Relaxed structures: HfZn2

In HfZn2, one Hf atom in 8 was replaced by Sc, V or Zr. All runs used one cell of 24 atoms, in which the atoms and the lattice relaxed.

HfZn2 (Fd-3m), relaxed in PBEsol (Quantum ESPRESSO):
{"group": "Fd-3m", "origin": 2, "cell": {"a": 7.226}, "sites": [["Hf", "8a", 0.125, 0.125, 0.125], ["Zn", "16d", 0, 0, 0.5]]}

Sc substituting for Hf in HfZn2 (Fd-3m), 1 in 8, relaxed in PBEsol (Quantum ESPRESSO):
{"group": "P-43m", "cell": {"a": 7.23}, "sites": [["Hf", "3c", 0, 0.5, 0.5], ["Hf", "4e", 0.2494, 0.2494, 0.7506], ["Sc", "1a", 0, 0, 0], ["Zn", "4e", 0.3753, 0.3753, 0.3753], ["Zn", "12i", 0.1257, 0.1257, 0.3763]]}

V substituting for Hf in HfZn2 (Fd-3m), 1 in 8, spin-polarized, relaxed in PBEsol (Quantum ESPRESSO):
{"group": "P-43m", "cell": {"a": 7.185}, "sites": [["Hf", "3c", 0, 0.5, 0.5], ["Hf", "4e", 0.2412, 0.2412, 0.7588], ["V", "1a", 0, 0, 0], ["Zn", "4e", 0.3756, 0.3756, 0.3756], ["Zn", "12i", 0.1256, 0.1256, 0.3749]]}

Zr substituting for Hf in HfZn2 (Fd-3m), 1 in 8, relaxed in PBEsol (Quantum ESPRESSO):
{"group": "P-43m", "cell": {"a": 7.233}, "sites": [["Hf", "3c", 0, 0.5, 0.5], ["Hf", "4e", 0.2494, 0.2494, 0.7506], ["Zn", "4e", 0.3752, 0.3752, 0.3752], ["Zn", "12i", 0.1254, 0.1254, 0.3757], ["Zr", "1a", 0, 0, 0]]}
